Computed properties of Sn2HfTe6 (C2/m)

Sn2HfTe6 was built from Zr2TiSe6 (C2/m) by replacing Zr by Sn, then replacing Se by Te, then replacing Ti by Hf.

How was it computed?
The geometry is from rVV10 (420 eV cutoff) under symmetry constraints. Single-point runs followed with the hybrid HSE06 and the hybrid HSE03+SOC.

Computing times, on virtual CPUs of a shared AMD EPYC server
Method | k-points | One run
rVV10 | 8×8×3 | 78 s on 1 CPU
r2SCAN+rVV10 | 8×8×3 | 46 s on 2 CPUs
HSE06 | 8×8×3 | 62 s on 12 CPUs
HSE03+SOC | 8×8×3 | 6.1 min on 16 CPUs
One run is the wall time to compute the 9-atom cell from scratch, at fixed geometry with those k-points, plus any analysis of its bands, orbitals and charges, which differs between methods.

HSE06 tends to make a metal's bands too wide and its moments too large, so a GGA is often nearer to measurement. HSE03+SOC tends to make a metal's bands too wide and its moments too large, so a GGA is often nearer to measurement. HSE03 is the screened hybrid HSE with about the range that was first printed for it, which is shorter than HSE06's. The density of states is a broadened average over interpolated bands, and can be 20% or more from the value at the Fermi level itself. The geometry comes from the rVV10 functional, which tends to make lattice constants too large, by up to about 3%.

What does the calculation predict?
Formation energy (eV/atom): rVV10 gives −0.291
Volume per atom (Å³): rVV10 gives 32.76
Bulk modulus (GPa): rVV10 gives 35
Density of states at E_F (states/eV per atom): rVV10 gives 0.69, HSE06 gives 0.55, HSE03+SOC gives 0.51
Shear modulus (GPa): rVV10 gives 9
Highest phonon at Γ (cm⁻¹): rVV10 gives 154

It has no band gap in rVV10, and the states at the Fermi level are mainly Te p. It has none in HSE06 or HSE03+SOC either.

What is known of its stability?
At 0 K, rVV10 finds no imaginary vibration at the zone centre.

Where are the atoms?
The crystal is monoclinic (C2/m). Its primitive cell in POSCAR format:
Sn2HfTe6
1.0
0 -4.1248 0
-7.2421 2.0624 -0.6353
2.3483 0 -9.6646
Hf Te Sn
1 6 2
Direct
0 0 0
0.9951 0.9903 0.7008
0.0049 0.0097 0.2992
0.6819 0.3638 0.6556
0.3181 0.6362 0.3444
0.6422 0.2844 0.0208
0.3578 0.7156 0.9792
0.6638 0.3276 0.3441
0.3362 0.6724 0.6559